SrMo2O4 (I41/amd)

SrMo2O4 was modelled from CaMo2O4 (Fd-3m) by replacing Ca by Sr.

Structure relaxed by r2SCAN in our DFT code. Relaxed separately: the hybrid HSE06 (our DFT code) and PBEsol (our DFT code).

Computing times, on virtual CPUs of a shared AMD EPYC server
Method | k-points | One run
r2SCAN (our DFT code) | 5×5×5 | 95 s on 1 CPU
PBEsol (our DFT code) | 5×5×5 | 51 s on 1 CPU
rSCAN (VASP) | 5×5×5 | not given
HSE06 (our DFT code) | 3×3×3 | 62 s on 2 CPUs
r2SCAN0 (our DFT code) | 3×3×3 | 2 min on 2 CPUs
PBEsol+DMFT (w2dynamics) | 6×6×6 | not given
One run is the wall time to compute the 14-atom cell from scratch, at fixed geometry with those k-points, plus any analysis of its bands, orbitals and charges, which differs between methods. Semilocal runs correct the energies, forces and stresses of HSE06 (our DFT code) and r2SCAN0 (our DFT code) for a coarse k-mesh, and a single run's time leaves them out. DMFT's k-points and times are for primitive cells, which can have fewer atoms, and one run covers its bands and all the iterations of its loop.

The HSE06 k-mesh is coarse, which can put its gap about 0.05 eV off. Bulk SrMo2O4 was computed with one antiparallel order, which can lower its symmetry. At its relaxed geometry under PBEsol, the parallel order ends about 100 meV per magnetic atom higher, and no other order was tried. That test may not hold for r2SCAN, which finds much larger moments. A review of the runs doubts the band gap from PBEsol+DMFT (w2dynamics), as the run may have ended in a false, metastable or unconverged electronic or spin state.

The crystal is tetragonal, I41/amd (No. 141, origin choice 1), with a = 7.011 Å, c = 7.433 Å. Its sites are O 16h (0.177, 0, 0.153); Sr 4b (0, 0, 1/2); Mo 8c (0, 1/4, 0.125). Sr has 4 O at 2.38 Å; Mo has 6 O at 2.13 to 2.16 Å.

At 0 K, r2SCAN finds it unstable, with imaginary vibration at the zone centre (down to 116i cm⁻¹).

Property | r2SCAN | HSE06 | PBEsol
Band gap (eV) | 1.09 | 2.43 | 0.00
Formation energy (eV/atom) | −2.129 | −2.013 | −1.890
Volume per atom (Å³) | 13.05 | 13.13 | 12.32
Bulk modulus (GPa) | n/a | n/a | 146
Harmonic-mean electron mass (m_e) | 0.832 | 0.979 | n/a
Harmonic-mean hole mass (m_e) | 1.16 | 1.41 | n/a

In r2SCAN the valence edge is mainly Mo d and O p; the conduction edge is mainly Mo d. r2SCAN0 typically makes a semiconductor's gap 0.7 eV too wide. The hybrid r2SCAN0 in our DFT code disagrees on the band gap, giving 3.84 eV. The machine-learned potential PET-OMat-S has no result, as it relaxes the parent to another structure. Dynamical mean-field theory (PBEsol+DMFT in w2dynamics; U = 3.7 eV and J = 0.53 eV on Mo d; a static U of 8 eV on O p) describes the paramagnet at 600 K. Such results depend on U and J, and some true Mott insulators stay metals. The paramagnet is a bad metal, in which d electrons of Mo scatter too strongly to form quasiparticles, so it has no mass enhancement. It has unscreened d moments of up to 2.3 μB.